Relaxed structures: Pb2SnS2Te

Films of Pb2SnS2Te with (11-20) faces were cut to different thicknesses. Each has the bulk's composition, and bare surfaces. Indices refer to the conventional cell of the ordered crystal (P-3m1). The in-plane lattice was held at the bulk's, and all atoms relaxed.

Pb2SnS2Te (P-3m1), relaxed in SG4 (VASP):
{"group": "P-3m1", "cell": {"a": 4.25, "c": 10.381}, "sites": [["Pb", "2d", "1/3", "2/3", 0.306], ["S", "2d", "1/3", "2/3", 0.8521], ["Sn", "1a", 0, 0, 0], ["Te", "1b", 0, 0, 0.5]]}

The (11-20) surface of Pb2SnS2Te (P-3m1), 4.3 Å film, relaxed in r2SCAN (VASP):
12
Lattice="10.5602 0 0 0 7.4822 0 0 0 15.1294" pbc="T T F"
Sn 0 3.741 6.508
Te 5.28 3.741 6.459
Pb 7.212 1.074 6.568
Pb 3.348 6.408 6.568
S 1.599 1.285 6.991
S 8.961 6.197 6.991
S 8.961 2.456 8.138
S 1.599 5.026 8.138
Sn 0 0 8.621
Pb 3.348 2.667 8.561
Pb 7.212 4.815 8.561
Te 5.28 0 8.671

The (11-20) surface of Pb2SnS2Te (P-3m1), 4.3 Å film, relaxed in PBEsol (VASP):
12
Lattice="10.427 0 0 0 7.3828 0 0 0 15.1294" pbc="T T F"
Te 5.213 3.691 6.413
Sn 0 3.691 6.53
Pb 7.106 1.057 6.606
Pb 3.321 6.326 6.606
S 1.583 1.282 6.955
S 8.844 6.101 6.955
S 8.844 2.41 8.174
S 1.583 4.973 8.174
Pb 3.321 2.635 8.523
Pb 7.106 4.748 8.523
Sn 0 0 8.599
Te 5.213 0 8.717

The (11-20) surface of Pb2SnS2Te (P-3m1), 4.3 Å film, relaxed in SG4 (VASP):
12
Lattice="10.3815 0 0 0 7.3607 0 0 0 15.1294" pbc="T T F"
Te 5.191 3.68 6.398
Sn 0 3.68 6.529
Pb 7.071 1.049 6.608
Pb 3.31 6.311 6.608
S 1.574 1.281 6.953
S 8.808 6.079 6.953
S 8.808 2.399 8.176
S 1.574 4.962 8.176
Pb 3.31 2.631 8.521
Pb 7.071 4.73 8.521
Sn 0 0 8.6
Te 5.191 0 8.731

The (11-20) surface of Pb2SnS2Te (P-3m1), 6.4 Å film, relaxed in r2SCAN (VASP):
18
Lattice="10.5602 0 0 0 7.4822 0 0 0 17.2588" pbc="T T F"
Te 5.28 3.741 6.237
Pb 7.234 1.42 6.595
Pb 3.326 6.062 6.595
Sn 0 3.741 6.66
S 1.41 1.212 6.826
S 9.15 6.27 6.826
Sn 0 0 8.629
Te 5.28 0 8.629
Pb 3.235 2.426 8.629
S 8.994 2.524 8.629
S 1.566 4.958 8.629
Pb 7.326 5.057 8.629
S 1.41 1.212 10.432
S 9.15 6.27 10.432
Sn 0 3.741 10.598
Pb 7.234 1.42 10.663
Pb 3.326 6.062 10.663
Te 5.28 3.741 11.021

The (11-20) surface of Pb2SnS2Te (P-3m1), 6.4 Å film, relaxed in PBEsol (VASP):
18
Lattice="10.427 0 0 0 7.3828 0 0 0 17.2588" pbc="T T F"
Te 5.213 3.691 6.317
Pb 7.211 1.264 6.591
Pb 3.216 6.119 6.591
Sn 0 3.691 6.71
S 1.446 1.193 6.82
S 8.981 6.19 6.82
Sn 0 0 8.629
Te 5.213 0 8.629
S 8.858 2.429 8.629
Pb 3.297 2.493 8.629
Pb 7.13 4.89 8.629
S 1.569 4.954 8.629
S 1.446 1.193 10.439
S 8.981 6.19 10.439
Sn 0 3.691 10.549
Pb 7.211 1.264 10.668
Pb 3.216 6.119 10.668
Te 5.213 3.691 10.941

The (11-20) surface of Pb2SnS2Te (P-3m1), 6.4 Å film, relaxed in SG4 (VASP):
18
Lattice="10.3815 0 0 0 7.3607 0 0 0 17.2588" pbc="T T F"
Te 5.191 3.68 6.316
Pb 7.192 1.244 6.592
Pb 3.19 6.116 6.592
Sn 0 3.68 6.715
S 1.433 1.188 6.823
S 8.948 6.173 6.823
Sn 0 0 8.629
Te 5.191 0 8.629
S 8.822 2.408 8.629
Pb 3.294 2.503 8.629
Pb 7.087 4.858 8.629
S 1.559 4.952 8.629
S 1.433 1.188 10.436
S 8.948 6.173 10.436
Sn 0 3.68 10.544
Pb 7.192 1.244 10.667
Pb 3.19 6.116 10.667
Te 5.191 3.68 10.942

The (11-20) surface of Pb2SnS2Te (P-3m1), 8.5 Å film, relaxed in r2SCAN (VASP):
24
Lattice="10.5602 0 0 0 7.4822 0 0 0 19.3881" pbc="T T F"
Te 5.28 3.741 6.23
Pb 7.308 1.108 6.294
Pb 3.252 6.374 6.294
Sn 0 3.741 6.418
S 1.556 1.253 6.739
S 9.004 6.229 6.739
S 8.912 2.445 8.03
S 1.648 5.037 8.03
Te 5.28 0 8.312
Pb 3.369 2.637 8.347
Pb 7.191 4.845 8.347
Sn 0 0 8.413
Pb 7.191 1.104 11.041
Sn 0 3.741 10.975
Pb 3.369 6.378 11.041
Te 5.28 3.741 11.076
S 1.648 1.296 11.359
S 8.912 6.186 11.359
S 9.004 2.488 12.649
S 1.556 4.994 12.649
Sn 0 0 12.97
Pb 3.252 2.633 13.094
Pb 7.308 4.849 13.094
Te 5.28 0 13.159

The (11-20) surface of Pb2SnS2Te (P-3m1), 8.5 Å film, relaxed in PBEsol (VASP):
24
Lattice="10.427 0 0 0 7.3828 0 0 0 19.3881" pbc="T T F"
Te 5.213 3.691 6.292
Pb 7.244 1.13 6.433
Pb 3.183 6.252 6.433
Sn 0 3.691 6.626
S 1.528 1.24 6.803
S 8.899 6.143 6.803
S 8.791 2.405 8.266
S 1.636 4.978 8.266
Te 5.213 0 8.388
Pb 3.329 2.579 8.414
Pb 7.098 4.804 8.414
Sn 0 0 8.525
Sn 0 3.691 10.863
Pb 7.098 1.113 10.974
Te 5.213 3.691 11
Pb 3.329 6.27 10.974
S 1.636 1.286 11.122
S 8.791 6.096 11.122
S 8.899 2.452 12.585
S 1.528 4.931 12.585
Sn 0 0 12.762
Pb 3.183 2.561 12.955
Pb 7.244 4.822 12.955
Te 5.213 0 13.096

The (11-20) surface of Pb2SnS2Te (P-3m1), 8.5 Å film, relaxed in SG4 (VASP):
24
Lattice="10.3815 0 0 0 7.3607 0 0 0 19.3881" pbc="T T F"
Te 5.191 3.68 6.312
Pb 7.216 1.128 6.435
Pb 3.165 6.232 6.435
Sn 0 3.68 6.64
S 1.515 1.237 6.813
S 8.866 6.124 6.813
S 8.752 2.392 8.279
S 1.63 4.969 8.279
Te 5.191 0 8.391
Pb 3.308 2.571 8.437
Pb 7.074 4.79 8.437
Sn 0 0 8.542
Sn 0 3.68 10.846
Pb 7.074 1.109 10.951
Te 5.191 3.68 10.997
Pb 3.308 6.252 10.951
S 1.63 1.288 11.11
S 8.752 6.072 11.11
S 8.866 2.444 12.575
S 1.515 4.917 12.575
Sn 0 0 12.748
Pb 3.165 2.552 12.953
Pb 7.216 4.809 12.953
Te 5.191 0 13.076
